Relaxed structures: Ba3FeSb2O6

In Ba3FeSb2O6, every Fe atom was replaced by Ru or Os. Each began in the structure of Ba3FeSb2O6, and the atoms and the lattice relaxed within its symmetry.

Ba3FeSb2O6 (P-3m1), spin-polarized, relaxed in PBEsol (Quantum ESPRESSO):
{"group": "P-3m1", "cell": {"a": 5.775, "c": 6.928}, "sites": [["Ba", "1a", 0, 0, 0], ["Ba", "2d", "1/3", "2/3", 0.357], ["Fe", "1b", 0, 0, 0.5], ["O", "6i", 0.1677, 0.3354, 0.6757], ["Sb", "2d", "1/3", "2/3", 0.8552]]}

Ba3RuSb2O6 (P-3m1), relaxed in PBEsol (Quantum ESPRESSO):
{"group": "P-3m1", "cell": {"a": 5.767, "c": 6.944}, "sites": [["Ba", "1a", 0, 0, 0], ["Ba", "2d", "1/3", "2/3", 0.3591], ["O", "6i", 0.1683, 0.3366, 0.6771], ["Ru", "1b", 0, 0, 0.5], ["Sb", "2d", "1/3", "2/3", 0.8586]]}

Ba3OsSb2O6 (P-3m1), unstable to distortion according to a learned potential, relaxed in PBEsol (Quantum ESPRESSO):
{"group": "P-3m1", "cell": {"a": 5.761, "c": 6.984}, "sites": [["Ba", "1a", 0, 0, 0], ["Ba", "2d", "1/3", "2/3", 0.3575], ["O", "6i", 0.1671, 0.3341, 0.6712], ["Os", "1b", 0, 0, 0.5], ["Sb", "2d", "1/3", "2/3", 0.8636]]}
